Cubic ZrVCl6 from first principles

This crystal was modelled from ZrTaCl6 (Fm-3m; itself made from ZrVF6 by substitution) by replacing Ta by V.

How was it computed?
Structure relaxed by PBEsol in the program VASP. Also run on that structure: r2SCAN (VASP). Relaxed separately: the machine-learned potential SevenNet-0.

Computing times, on virtual CPUs of a shared server
Method | k-points | One run
PBEsol (VASP) | 7×7×7 | 5.9 min on 1 CPU
r2SCAN (VASP) | 7×7×7 | 4.3 min on 4 CPUs
SevenNet-0 | n/a | under 1 s on 1 CPU
One run is the wall time to compute the 8-atom cell from scratch, at fixed geometry with those k-points, plus any analysis of its bands, orbitals and charges, which differs between methods.

A machine-learned potential finds that this structure, once disturbed, distorts and gains at least 52 meV per atom. Bulk ZrVCl6 was computed with parallel spins. At its relaxed geometry under PBEsol, one antiparallel start ends about 60 meV per magnetic atom lower, so the moment, gap and stability given are not the ground state's.

Where are the atoms?
The crystal is cubic, Fm-3m (No. 225), with a = 9.715 Å. Its sites are Cl 24e (0, 0, 0.252); Zr 4a (0, 0, 0); V 4b (0, 0, 1/2). Zr has 6 Cl at 2.45 Å; V has 6 Cl at 2.41 Å.

What is known of its stability?
At 0 K, local-orbital PBE in the program SIESTA finds it unstable in this magnetic order.

What does the calculation predict?
Band gap (eV): PBEsol gives 0.41, r2SCAN gives 1.05
Formation energy (eV/atom): PBEsol gives −1.495, SevenNet-0 gives −1.519
Spin moment per atom (μB): PBEsol gives 0.37, r2SCAN gives 0.38
Volume per atom (Å³): PBEsol gives 28.65, SevenNet-0 gives 31.56
Bulk modulus (GPa): SevenNet-0 gives 31
Harmonic-mean hole mass (m_e): PBEsol gives 2.64
Shear modulus (GPa): SevenNet-0 gives 14

In PBEsol the valence edge is mainly V d; the conduction edge is mainly Zr d and V d.